Relaxed structures: CrO2

Films of CrO2 with (001) faces were cut to different thicknesses. Each has the bulk's composition, and bare surfaces. The in-plane lattice was held at the bulk's, and all atoms relaxed.

CrO2 (P42/mnm), spin-polarized, relaxed in PBE (VASP):
{"group": "P4_2/mnm", "cell": {"a": 4.448, "c": 2.925}, "sites": [["Cr", "2b", 0, 0, 0.5], ["O", "4f", 0.1965, 0.1965, 0]]}

The (001) surface of CrO2 (P42/mnm), 4.4 Å film, spin-polarized, relaxed in PBE (VASP):
9
Lattice="4.4475 0 0 0 4.4475 0 0 0 15.9247" pbc="T T F"
O 3.383 1.064 6.108
O 1.064 3.383 6.108
Cr 0 0 6.755
O 0.939 0.939 7.962
Cr 2.224 2.224 7.962
O 3.508 3.508 7.962
Cr 0 0 9.17
O 3.383 1.064 9.816
O 1.064 3.383 9.816

The (001) surface of CrO2 (P42/mnm), 5.8 Å film, spin-polarized, relaxed in PBE (VASP):
12
Lattice="4.4475 0 0 0 4.4475 0 0 0 17.3871" pbc="T T F"
O 3.288 1.16 6.312
O 1.16 3.288 6.312
Cr 0 0 6.848
Cr 2.224 2.224 7.68
O 0.879 0.879 8.058
O 3.568 3.568 8.058
O 3.103 1.344 9.329
O 1.344 3.103 9.329
Cr 0 0 9.707
Cr 2.224 2.224 10.539
O 1.064 1.064 11.075
O 3.383 3.383 11.075

The (001) surface of CrO2 (P42/mnm), 7.3 Å film, spin-polarized, relaxed in PBE (VASP):
15
Lattice="4.4475 0 0 0 4.4475 0 0 0 18.8494" pbc="T T F"
O 3.319 1.128 6.162
O 1.128 3.319 6.162
Cr 0 0 6.687
Cr 2.224 2.224 7.898
O 0.878 0.878 7.954
O 3.569 3.569 7.954
Cr 0 0 9.425
O 3.091 1.357 9.425
O 1.357 3.091 9.425
O 0.878 0.878 10.896
O 3.569 3.569 10.896
Cr 2.224 2.224 10.952
Cr 0 0 12.163
O 3.319 1.128 12.687
O 1.128 3.319 12.687
